Relaxed structures: Sn2CSiO8

Biaxial strain was applied to Sn2CSiO8 in the (100) plane. Positive strain is tensile. Indices refer to the conventional cell of the ordered crystal (C2). The atoms and the rest of the lattice relaxed, so that the only stress is the imposed one.

Sn2CSiO8 (C2), +1% biaxial strain in the (100) plane, relaxed in PBE (VASP):
{"group": "C2", "cell": {"a": 6.835, "b": 6.869, "c": 7.394, "beta": 90.95}, "sites": [["C", "2b", 0, 0.1787, 0.5], ["O", "4c", 0.0052, 0.2894, 0.6597], ["O", "4c", 0.0148, 0.7023, 0.1933], ["O", "4c", 0.17, 0.0629, 0.4991], ["O", "4c", 0.1962, 0.9547, 0.9708], ["Si", "2a", 0, 0.8198, 0], ["Sn", "4c", 0.1939, 0.4914, 0.2704]]}

Sn2CSiO8 (C2), +2% biaxial strain in the (100) plane, relaxed in PBE (VASP):
{"group": "C2", "cell": {"a": 6.777, "b": 6.937, "c": 7.468, "beta": 90.95}, "sites": [["C", "2b", 0, 0.1813, 0.5], ["O", "4c", 0.0039, 0.2906, 0.6583], ["O", "4c", 0.0163, 0.7012, 0.1917], ["O", "4c", 0.1714, 0.0662, 0.5005], ["O", "4c", 0.1973, 0.9511, 0.9692], ["Si", "2a", 0, 0.8169, 0], ["Sn", "4c", 0.1948, 0.4917, 0.2704]]}

Sn2CSiO8 (C2), +3% biaxial strain in the (100) plane, relaxed in PBE (VASP):
{"group": "C2", "cell": {"a": 6.724, "b": 7.005, "c": 7.541, "beta": 90.94}, "sites": [["C", "2b", 0, 0.1839, 0.5], ["O", "4c", 0.0025, 0.2918, 0.657], ["O", "4c", 0.0179, 0.7, 0.19], ["O", "4c", 0.1727, 0.0696, 0.5021], ["O", "4c", 0.1981, 0.9477, 0.9675], ["Si", "2a", 0, 0.8141, 0], ["Sn", "4c", 0.1959, 0.492, 0.2703]]}

Sn2CSiO8 (C2), +3% biaxial strain in the (100) plane, other dimensions held, relaxed in PBE (VASP):
{"group": "C2", "cell": {"a": 6.892, "b": 7.005, "c": 7.541, "beta": 90.98}, "sites": [["C", "2b", 0, 0.1869, 0.5], ["O", "4c", 0.0011, 0.2952, 0.3434], ["O", "4c", 0.0225, 0.6962, 0.1887], ["O", "4c", 0.1688, 0.0726, 0.5043], ["O", "4c", 0.1926, 0.9451, 0.9643], ["Si", "2a", 0, 0.8116, 0], ["Sn", "4c", 0.1988, 0.4916, 0.2708]]}
